Relaxed structures: TaCrW2C3

Hydrostatic pressure was applied to TaCrW2C3. The atoms and the lattice relaxed at each pressure.

TaCrW2C3 (R3m), at 3 GPa, relaxed in r2SCAN (VASP):
{"group": "R3m", "cell": {"a": 3.033, "c": 28.605}, "sites": [["C", "3a", 0, 0, 0.0096], ["C", "3a", 0, 0, 0.487], ["C", "3a", 0, 0, 0.9121], ["Cr", "3a", 0, 0, 0.7925], ["Ta", "3a", 0, 0, 0.6292], ["W", "3a", 0, 0, 0.2009], ["W", "3a", 0, 0, 0.3837]]}

TaCrW2C3 (R3m), at 3 GPa, relaxed in PBEsol (VASP):
{"group": "R3m", "cell": {"a": 3.016, "c": 28.47}, "sites": [["C", "3a", 0, 0, 0.0878], ["C", "3a", 0, 0, 0.5131], ["C", "3a", 0, 0, 0.9906], ["Cr", "3a", 0, 0, 0.2073], ["Ta", "3a", 0, 0, 0.371], ["W", "3a", 0, 0, 0.6163], ["W", "3a", 0, 0, 0.799]]}

TaCrW2C3 (R3m), at 6 GPa, relaxed in r2SCAN (VASP):
{"group": "R3m", "cell": {"a": 3.025, "c": 28.506}, "sites": [["C", "3a", 0, 0, 0.0879], ["C", "3a", 0, 0, 0.5131], ["C", "3a", 0, 0, 0.9903], ["Cr", "3a", 0, 0, 0.2076], ["Ta", "3a", 0, 0, 0.3708], ["W", "3a", 0, 0, 0.6161], ["W", "3a", 0, 0, 0.7991]]}

TaCrW2C3 (R3m), at 6 GPa, relaxed in PBEsol (VASP):
{"group": "R3m", "cell": {"a": 3.008, "c": 28.371}, "sites": [["C", "3a", 0, 0, 0.0877], ["C", "3a", 0, 0, 0.5132], ["C", "3a", 0, 0, 0.9905], ["Cr", "3a", 0, 0, 0.2074], ["Ta", "3a", 0, 0, 0.371], ["W", "3a", 0, 0, 0.6161], ["W", "3a", 0, 0, 0.799]]}

TaCrW2C3 (R3m), at 9 GPa, relaxed in r2SCAN (VASP):
{"group": "R3m", "cell": {"a": 3.017, "c": 28.416}, "sites": [["C", "3a", 0, 0, 0.0879], ["C", "3a", 0, 0, 0.5132], ["C", "3a", 0, 0, 0.9903], ["Cr", "3a", 0, 0, 0.2077], ["Ta", "3a", 0, 0, 0.3708], ["W", "3a", 0, 0, 0.616], ["W", "3a", 0, 0, 0.7992]]}

TaCrW2C3 (R3m), at 9 GPa, relaxed in PBEsol (VASP):
{"group": "R3m", "cell": {"a": 3.0, "c": 28.282}, "sites": [["C", "3a", 0, 0, 0.0095], ["C", "3a", 0, 0, 0.4867], ["C", "3a", 0, 0, 0.9123], ["Cr", "3a", 0, 0, 0.7925], ["Ta", "3a", 0, 0, 0.6291], ["W", "3a", 0, 0, 0.201], ["W", "3a", 0, 0, 0.384]]}

TaCrW2C3 (R3m), at 12 GPa, relaxed in r2SCAN (VASP):
{"group": "R3m", "cell": {"a": 3.01, "c": 28.327}, "sites": [["C", "3a", 0, 0, 0.0098], ["C", "3a", 0, 0, 0.4867], ["C", "3a", 0, 0, 0.9122], ["Cr", "3a", 0, 0, 0.7921], ["Ta", "3a", 0, 0, 0.6292], ["W", "3a", 0, 0, 0.2008], ["W", "3a", 0, 0, 0.3842]]}

TaCrW2C3 (R3m), at 12 GPa, relaxed in PBEsol (VASP):
{"group": "R3m", "cell": {"a": 2.993, "c": 28.197}, "sites": [["C", "3a", 0, 0, 0.0877], ["C", "3a", 0, 0, 0.5134], ["C", "3a", 0, 0, 0.9904], ["Cr", "3a", 0, 0, 0.2076], ["Ta", "3a", 0, 0, 0.3709], ["W", "3a", 0, 0, 0.6158], ["W", "3a", 0, 0, 0.7991]]}
